V2FeZn3 (P63/mmc)

The starting structure is that of TaZn2 (P63/mmc), with the Zn on one of its sites replaced by Fe, and Ta replaced by V.

VASP relaxed the atoms and the lattice in PBE, with PBE PAW potentials (V_pv, Fe_pv, Zn), a 520 eV cutoff, Gaussian smearing of 0.1 eV and 6×6×2 k-points along the computed cell's own vectors. The spins are collinear and spin–orbit coupling is left out, so no moment has an orbital part. An atom's moment is the part within a sphere round it, so the atoms' moments needn't add up to the cell's. In a test, such moments on V to Ni lay typically 0.2 to 0.4 μB from measured ordered moments. In a test, a search of spin orders like the one below ended with antiparallel spins for three in four known antiferromagnets, and with parallel ones for seven in eight ferromagnets.

Computing times, on virtual CPUs of a shared server
Method | k-points | Work | Runs | Total CPU time
PBE (VASP) | 6×6×2 | 1 cell of 24 atoms, relaxed | 7 | 11 h
A total includes any relaxation, mostly from another method's geometry, and further runs for band edges, spin states, other properties or references, whose cells and meshes can differ.

A machine-learned potential finds that the relaxed structure, once disturbed, distorts and gains about 25 meV per atom or more. The PBE formation energy is against the pure elements, each relaxed by the same method, and has no fitted corrections. In a test on known compounds, such values lay typically 0.05 eV per atom from measured enthalpies, and over 0.18 in one case of ten.

The crystal is hexagonal (P63/mmc). Its 24-atom cell in JSON:
{"lattice_angstrom": [[4.8252, 0.0, 0.0], [-2.4126, 4.1788, 0.0], [0.0, 0.0, 16.1509]], "species": ["V", "V", "V", "V", "V", "V", "V", "V", "Fe", "Fe", "Fe", "Fe", "Zn", "Zn", "Zn", "Zn", "Zn", "Zn", "Zn", "Zn", "Zn", "Zn", "Zn", "Zn"], "fractional": [[0.0, 0.0, 0.1005], [0.0, 0.0, 0.6005], [0.0, 0.0, 0.8995], [0.0, 0.0, 0.3995], [0.3333, 0.6667, 0.8448], [0.6667, 0.3333, 0.3448], [0.6667, 0.3333, 0.1552], [0.3333, 0.6667, 0.6552], [0.3333, 0.6667, 0.1246], [0.6667, 0.3333, 0.6246], [0.6667, 0.3333, 0.8754], [0.3333, 0.6667, 0.3754], [0.1647, 0.3293, 0.25], [0.8353, 0.6707, 0.75], [0.6707, 0.8353, 0.25], [0.1647, 0.8353, 0.25], [0.8353, 0.1647, 0.75], [0.3293, 0.1647, 0.75], [0.5, 0.0, 0.0], [0.5, 0.0, 0.5], [0.0, 0.5, 0.0], [0.5, 0.5, 0.0], [0.5, 0.5, 0.5], [0.0, 0.5, 0.5]]}

Spin moments in μB, in the same order of atoms:
PBE: −1.03 1.03 1.03 −1.03 −0.51 0.51 0.51 −0.51 1.90 −1.90 −1.90 1.90 0.00 0.00 0.00 0.00 0.00 0.00 0.00 0.00 0.00 0.00 0.00 0.00

Property | Method and value
Net spin moment of the 24-atom cell | PBE gives 0.00 μB
Formation energy | PBE gives 0.126 eV/atom
Volume | PBE gives 13.57 Å³ per atom

In PBE the state given has antiparallel spins that cancel, and no gap or one of under 0.1 eV. Its spins started with sizes of 3 μB on Fe. The crystal was first relaxed from a start with parallel spins, and two other patterns of signs were then tried at that geometry. The lower lay 22 meV per atom of Fe below the first state, so it was relaxed in its turn and is the one given. The first had antiparallel spins that don't cancel, with a net moment of 4.70 μB for this cell. An order that wasn't tried may lie lower. The relaxation kept the symmetry of the atoms and their starting spins. Any distortions of under 0.02 Å were then averaged out.

As the formation energy is positive, the crystal is unstable against its elements in this method.